Relaxed structures: Sr3SnO

Shear strain was applied to Sr3SnO between [110] and [001]. The strain is the decrease of the right angle between them, in hundredths of a radian. Only the atoms relaxed in the strained cells.

Sr3SnO (Pm-3m), relaxed in N12 (VASP):
{"group": "Pm-3m", "cell": {"a": 5.099}, "sites": [["O", "1b", 0.5, 0.5, 0.5], ["Sn", "1a", 0, 0, 0], ["Sr", "3c", 0, 0.5, 0.5]]}

Sr3SnO (Pm-3m), relaxed in WC (GPAW):
{"group": "Pm-3m", "cell": {"a": 5.101}, "sites": [["O", "1b", 0.5, 0.5, 0.5], ["Sn", "1a", 0, 0, 0], ["Sr", "3c", 0, 0.5, 0.5]]}

Sr3SnO (Pm-3m), relaxed in SOGGA11-X (VASP):
{"group": "Pm-3m", "cell": {"a": 5.155}, "sites": [["O", "1b", 0.5, 0.5, 0.5], ["Sn", "1a", 0, 0, 0], ["Sr", "3c", 0, 0.5, 0.5]]}

Sr3SnO (Pm-3m), relaxed in optB88-vdW (SIESTA):
{"group": "Pm-3m", "cell": {"a": 5.139}, "sites": [["O", "1b", 0.5, 0.5, 0.5], ["Sn", "1a", 0, 0, 0], ["Sr", "3c", 0, 0.5, 0.5]]}

Sr3SnO (Pm-3m), +1.5% shear strain between [110] and [001], relaxed in r2SCAN (VASP):
{"group": "C2/m", "cell": {"a": 7.287, "b": 7.287, "c": 5.153, "beta": 90.86}, "sites": [["O", "2d", 0, 0.5, 0.5], ["Sn", "2a", 0, 0, 0], ["Sr", "2b", 0, 0.5, 0], ["Sr", "4f", 0.25, 0.25, 0.5]]}

Sr3SnO (Pm-3m), +1.5% shear strain between [110] and [001], relaxed in SOGGA11-X (VASP):
{"group": "C2/m", "cell": {"a": 7.291, "b": 7.291, "c": 5.156, "beta": 90.86}, "sites": [["O", "2d", 0, 0.5, 0.5], ["Sn", "2a", 0, 0, 0], ["Sr", "2b", 0, 0.5, 0], ["Sr", "4f", 0.25, 0.25, 0.5]]}

Sr3SnO (Pm-3m), +1.5% shear strain between [110] and [001], relaxed in HSE06 (VASP):
{"group": "C2/m", "cell": {"a": 7.288, "b": 7.288, "c": 5.154, "beta": 90.86}, "sites": [["O", "2d", 0, 0.5, 0.5], ["Sn", "2a", 0, 0, 0], ["Sr", "2b", 0, 0.5, 0], ["Sr", "4f", 0.25, 0.25, 0.5]]}

Sr3SnO (Pm-3m), +1.5% shear strain between [110] and [001], relaxed in optB88-vdW (SIESTA):
{"group": "C2/m", "cell": {"a": 7.269, "b": 7.268, "c": 5.14, "beta": 90.86}, "sites": [["O", "2d", 0, 0.5, 0.5], ["Sn", "2a", 0, 0, 0], ["Sr", "2b", 0, 0.5, 0], ["Sr", "4f", 0.25, 0.25, 0.5]]}

Sr3SnO (Pm-3m), +3% shear strain between [110] and [001], relaxed in r2SCAN (VASP):
{"group": "C2/m", "cell": {"a": 7.288, "b": 7.287, "c": 5.153, "beta": 91.72}, "sites": [["O", "2d", 0, 0.5, 0.5], ["Sn", "2a", 0, 0, 0], ["Sr", "2b", 0, 0.5, 0], ["Sr", "4f", 0.25, 0.25, 0.5]]}

Sr3SnO (Pm-3m), +3% shear strain between [110] and [001], relaxed in PBEsol (Quantum ESPRESSO):
{"group": "C2/m", "cell": {"a": 7.199, "b": 7.198, "c": 5.091, "beta": 91.72}, "sites": [["O", "2d", 0, 0.5, 0.5], ["Sn", "2a", 0, 0, 0], ["Sr", "2b", 0, 0.5, 0], ["Sr", "4f", 0.25, 0.25, 0.5]]}

Sr3SnO (Pm-3m), +3% shear strain between [110] and [001], relaxed in N12 (VASP):
{"group": "C2/m", "cell": {"a": 7.211, "b": 7.21, "c": 5.099, "beta": 91.72}, "sites": [["O", "2d", 0, 0.5, 0.5], ["Sn", "2a", 0, 0, 0], ["Sr", "2b", 0, 0.5, 0], ["Sr", "4f", 0.25, 0.25, 0.5]]}

Sr3SnO (Pm-3m), +3% shear strain between [110] and [001], relaxed in WC (GPAW):
{"group": "C2/m", "cell": {"a": 7.215, "b": 7.214, "c": 5.102, "beta": 91.72}, "sites": [["O", "2d", 0, 0.5, 0.5], ["Sn", "2a", 0, 0, 0], ["Sr", "2b", 0, 0.5, 0], ["Sr", "4f", 0.25, 0.25, 0.5]]}

Sr3SnO (Pm-3m), +3% shear strain between [110] and [001], relaxed in SOGGA11-X (VASP):
{"group": "C2/m", "cell": {"a": 7.292, "b": 7.291, "c": 5.156, "beta": 91.72}, "sites": [["O", "2d", 0, 0.5, 0.5], ["Sn", "2a", 0, 0, 0], ["Sr", "2b", 0, 0.5, 0], ["Sr", "4f", 0.25, 0.25, 0.5]]}

Sr3SnO (Pm-3m), +3% shear strain between [110] and [001], relaxed in HSE06 (VASP):
{"group": "C2/m", "cell": {"a": 7.289, "b": 7.288, "c": 5.154, "beta": 91.72}, "sites": [["O", "2d", 0, 0.5, 0.5], ["Sn", "2a", 0, 0, 0], ["Sr", "2b", 0, 0.5, 0], ["Sr", "4f", 0.25, 0.25, 0.5]]}

Sr3SnO (Pm-3m), +3% shear strain between [110] and [001], relaxed in optB88-vdW (SIESTA):
{"group": "C2/m", "cell": {"a": 7.269, "b": 7.268, "c": 5.14, "beta": 91.72}, "sites": [["O", "2d", 0, 0.5, 0.5], ["Sn", "2a", 0, 0, 0], ["Sr", "2b", 0, 0.5, 0], ["Sr", "4f", 0.25, 0.25, 0.5]]}

Sr3SnO (Pm-3m), +4.5% shear strain between [110] and [001], relaxed in r2SCAN (VASP):
{"group": "C2/m", "cell": {"a": 7.289, "b": 7.287, "c": 5.154, "beta": 92.58}, "sites": [["O", "2d", 0, 0.5, 0.5], ["Sn", "2a", 0, 0, 0], ["Sr", "2b", 0, 0.5, 0], ["Sr", "4f", 0.25, 0.25, 0.5]]}

Sr3SnO (Pm-3m), +4.5% shear strain between [110] and [001], relaxed in PBEsol (Quantum ESPRESSO):
{"group": "C2/m", "cell": {"a": 7.2, "b": 7.198, "c": 5.091, "beta": 92.58}, "sites": [["O", "2d", 0, 0.5, 0.5], ["Sn", "2a", 0, 0, 0], ["Sr", "2b", 0, 0.5, 0], ["Sr", "4f", 0.25, 0.25, 0.5]]}

Sr3SnO (Pm-3m), +4.5% shear strain between [110] and [001], relaxed in N12 (VASP):
{"group": "C2/m", "cell": {"a": 7.212, "b": 7.21, "c": 5.1, "beta": 92.58}, "sites": [["O", "2d", 0, 0.5, 0.5], ["Sn", "2a", 0, 0, 0], ["Sr", "2b", 0, 0.5, 0], ["Sr", "4f", 0.25, 0.25, 0.5]]}

Sr3SnO (Pm-3m), +4.5% shear strain between [110] and [001], relaxed in WC (GPAW):
{"group": "C2/m", "cell": {"a": 7.216, "b": 7.214, "c": 5.102, "beta": 92.58}, "sites": [["O", "2d", 0, 0.5, 0.5], ["Sn", "2a", 0, 0, 0], ["Sr", "2b", 0, 0.5, 0], ["Sr", "4f", 0.25, 0.25, 0.5]]}

Sr3SnO (Pm-3m), +4.5% shear strain between [110] and [001], relaxed in SOGGA11-X (VASP):
{"group": "C2/m", "cell": {"a": 7.293, "b": 7.291, "c": 5.157, "beta": 92.58}, "sites": [["O", "2d", 0, 0.5, 0.5], ["Sn", "2a", 0, 0, 0], ["Sr", "2b", 0, 0.5, 0], ["Sr", "4f", 0.25, 0.25, 0.5]]}

Sr3SnO (Pm-3m), +4.5% shear strain between [110] and [001], relaxed in HSE06 (VASP):
{"group": "C2/m", "cell": {"a": 7.29, "b": 7.288, "c": 5.155, "beta": 92.58}, "sites": [["O", "2d", 0, 0.5, 0.5], ["Sn", "2a", 0, 0, 0], ["Sr", "2b", 0, 0.5, 0], ["Sr", "4f", 0.25, 0.25, 0.5]]}

Sr3SnO (Pm-3m), +4.5% shear strain between [110] and [001], relaxed in optB88-vdW (SIESTA):
{"group": "C2/m", "cell": {"a": 7.27, "b": 7.268, "c": 5.141, "beta": 92.58}, "sites": [["O", "2d", 0, 0.5, 0.5], ["Sn", "2a", 0, 0, 0], ["Sr", "2b", 0, 0.5, 0], ["Sr", "4f", 0.25, 0.25, 0.5]]}
